Relaxed structures: FeCo2Ge

In FeCo2Ge, every Co atom was replaced by Ni, Rh, Ir or Pt. Each began in the structure of FeCo2Ge, and the atoms and the lattice relaxed within its symmetry.

FeCo2Ge (Fm-3m), spin-polarized, relaxed in PBEsol (GPAW):
{"group": "Fm-3m", "cell": {"a": 5.666}, "sites": [["Co", "8c", 0.25, 0.25, 0.25], ["Fe", "4a", 0, 0, 0], ["Ge", "4b", 0, 0, 0.5]]}

FeCo2Ge (Fm-3m), spin-polarized, relaxed in LDA (VASP):
{"group": "Fm-3m", "cell": {"a": 5.587}, "sites": [["Co", "8c", 0.25, 0.25, 0.25], ["Fe", "4a", 0, 0, 0], ["Ge", "4b", 0, 0, 0.5]]}

FeNi2Ge (Fm-3m), spin-polarized, unstable to distortion according to a learned potential, relaxed in LDA (VASP):
{"group": "Fm-3m", "cell": {"a": 5.615}, "sites": [["Fe", "4a", 0, 0, 0], ["Ge", "4b", 0, 0, 0.5], ["Ni", "8c", 0.25, 0.25, 0.25]]}

FeNi2Ge (Fm-3m), spin-polarized, unstable to distortion according to a learned potential, relaxed in r2SCAN (VASP):
{"group": "Fm-3m", "cell": {"a": 5.711}, "sites": [["Fe", "4a", 0, 0, 0], ["Ge", "4b", 0, 0, 0.5], ["Ni", "8c", 0.25, 0.25, 0.25]]}

FeRh2Ge (Fm-3m), spin-polarized, unstable to distortion according to a learned potential, relaxed in LDA (VASP):
{"group": "Fm-3m", "cell": {"a": 5.91}, "sites": [["Fe", "4a", 0, 0, 0], ["Ge", "4b", 0, 0, 0.5], ["Rh", "8c", 0.25, 0.25, 0.25]]}

FeRh2Ge (Fm-3m), spin-polarized, unstable to distortion according to a learned potential, relaxed in r2SCAN (VASP):
{"group": "Fm-3m", "cell": {"a": 6.0}, "sites": [["Fe", "4a", 0, 0, 0], ["Ge", "4b", 0, 0, 0.5], ["Rh", "8c", 0.25, 0.25, 0.25]]}

FeIr2Ge (Fm-3m), spin-polarized, unstable to distortion according to a learned potential, relaxed in LDA (VASP):
{"group": "Fm-3m", "cell": {"a": 5.97}, "sites": [["Fe", "4a", 0, 0, 0], ["Ge", "4b", 0, 0, 0.5], ["Ir", "8c", 0.25, 0.25, 0.25]]}

FePt2Ge (Fm-3m), spin-polarized, unstable to distortion according to a learned potential, relaxed in LDA (VASP):
{"group": "Fm-3m", "cell": {"a": 6.079}, "sites": [["Fe", "4a", 0, 0, 0], ["Ge", "4b", 0, 0, 0.5], ["Pt", "8c", 0.25, 0.25, 0.25]]}

FePt2Ge (Fm-3m), spin-polarized, unstable to distortion according to a learned potential, relaxed in r2SCAN (VASP):
{"group": "Fm-3m", "cell": {"a": 6.178}, "sites": [["Fe", "4a", 0, 0, 0], ["Ge", "4b", 0, 0, 0.5], ["Pt", "8c", 0.25, 0.25, 0.25]]}

FeRh2Ge (Fm-3m), held on the lattice of FeCo2Ge, spin-polarized, relaxed in PBEsol (GPAW):
{"group": "Fm-3m", "cell": {"a": 5.666}, "sites": [["Fe", "4a", 0, 0, 0], ["Ge", "4b", 0, 0, 0.5], ["Rh", "8c", 0.25, 0.25, 0.25]]}

FeRh2Ge (Fm-3m), held on the lattice of FeCo2Ge, spin-polarized, relaxed in LDA (VASP):
{"group": "Fm-3m", "cell": {"a": 5.586}, "sites": [["Fe", "4a", 0, 0, 0], ["Ge", "4b", 0, 0, 0.5], ["Rh", "8c", 0.25, 0.25, 0.25]]}

FeRh2Ge (Fm-3m), held on the lattice of FeCo2Ge, spin-polarized, relaxed in r2SCAN (VASP):
{"group": "Fm-3m", "cell": {"a": 5.702}, "sites": [["Fe", "4a", 0, 0, 0], ["Ge", "4b", 0, 0, 0.5], ["Rh", "8c", 0.25, 0.25, 0.25]]}
